Relaxed structures: Sn3S2Se4

Sheets with different numbers of (0001) layers were taken from layered Sn3S2Se4, stacked as in the bulk. Each sheet stands free in vacuum, and its atoms and in-plane lattice relaxed.

A sheet of Sn3S2Se4 (R3), 1 layer, relaxed in PBE+D3(BJ) (VASP):
9
Lattice="6.5304 0 0 -3.2652 5.6555 0 0 0 16.2162" pbc="T T F"
Se -1.084 1.893 6.493
Se 2.168 3.77 6.493
Se -1.084 5.648 6.493
Sn 4.365 0.02 8.108
Sn 1.1 1.865 8.108
Sn 4.33 3.77 8.108
S 0 0 9.564
S 3.265 1.885 9.564
Se 0 3.77 9.725

A sheet of Sn3S2Se4 (R3), 2 layers, relaxed in PBE+D3(BJ) (VASP):
18
Lattice="6.5404 0 0 -3.2702 5.6642 0 0 0 22.1647" pbc="T T F"
Se -1.087 1.894 6.486
Se 2.173 3.776 6.486
Se -1.086 5.658 6.486
Sn 4.373 0.022 8.098
Sn 1.103 1.866 8.098
Sn 4.335 3.776 8.098
S 0 0 9.555
S 3.27 1.888 9.554
Se 0 3.776 9.71
Se 2.181 0.014 12.454
Se 5.438 1.882 12.454
Se 2.192 3.769 12.454
Sn 1.066 1.889 14.066
Sn -2.168 3.797 14.066
Sn 1.102 5.643 14.066
S 0 0 15.52
S 0 3.776 15.517
Se 3.27 1.888 15.681
